Relaxed structures: Pt2Se3S

In a sheet of Pt2Se3S, every Pt atom was replaced by Ti, Zr, Hf or Ta. Each began in the structure of Pt2Se3S, and the atoms and the in-plane lattice relaxed within its symmetry.

A sheet of Ti2Se3S, relaxed in PBEsol (VASP):
12
Lattice="6.8555 0 0 -3.4277 5.937 0 0 0 15.6507" pbc="T T F"
Se 0 1.975 6.244
Se -1.717 4.95 6.244
Se 1.717 4.95 6.244
S 3.428 1.979 6.46
Ti 0 0 7.825
Ti 3.428 0 7.825
Ti -1.714 2.969 7.825
Ti 1.714 2.969 7.825
S 0 3.958 9.191
Se 1.71 0.987 9.406
Se 5.145 0.987 9.406
Se 3.428 3.962 9.406

A sheet of Zr2Se3S, relaxed in PBEsol (VASP):
12
Lattice="7.4215 0 0 -3.7107 6.4272 0 0 0 15.7752" pbc="T T F"
Se 0 2.138 6.286
Se -1.859 5.358 6.286
Se 1.859 5.358 6.286
S 3.711 2.142 6.498
Zr 0 0 7.888
Zr 3.711 0 7.888
Zr -1.855 3.214 7.888
Zr 1.855 3.214 7.888
S 0 4.285 9.278
Se 1.851 1.069 9.489
Se 5.57 1.069 9.489
Se 3.711 4.289 9.489

A sheet of Hf2Se3S, relaxed in PBEsol (VASP):
12
Lattice="7.3501 0 0 -3.6751 6.3654 0 0 0 15.7644" pbc="T T F"
Se 0 2.117 6.29
Se -1.842 5.307 6.29
Se 1.842 5.307 6.29
S 3.675 2.122 6.5
Hf 0 0 7.882
Hf 3.675 0 7.882
Hf -1.838 3.183 7.882
Hf 1.838 3.183 7.882
S 0 4.244 9.264
Se 1.833 1.058 9.474
Se 5.517 1.058 9.474
Se 3.675 4.249 9.474

A sheet of Ta2Se3S, relaxed in PBEsol (VASP):
12
Lattice="6.8215 0 0 -3.4107 5.9076 0 0 0 15.7319" pbc="T T F"
Se 0 1.97 6.19
Se -1.705 4.923 6.19
Se 1.705 4.923 6.19
S 3.411 1.969 6.401
Ta 0 0 7.866
Ta 3.411 0 7.866
Ta -1.705 2.954 7.866
Ta 1.705 2.954 7.866
S 0 3.938 9.331
Se 1.706 0.985 9.542
Se 5.115 0.985 9.542
Se 3.411 3.938 9.542

A sheet of Zr2Se3S, held on the lattice of Pt2Se3S, relaxed in PBEsol (VASP):
12
Lattice="7.3045 0 0 -3.6523 6.3259 0 0 0 15.5419" pbc="T T F"
Se 0 2.105 6.143
Se -1.829 5.273 6.143
Se 1.829 5.273 6.143
S 3.652 2.109 6.352
Zr 0 0 7.771
Zr 3.652 0 7.771
Zr -1.826 3.163 7.771
Zr 1.826 3.163 7.771
S 0 4.217 9.19
Se 1.823 1.052 9.399
Se 5.482 1.052 9.399
Se 3.652 4.221 9.399
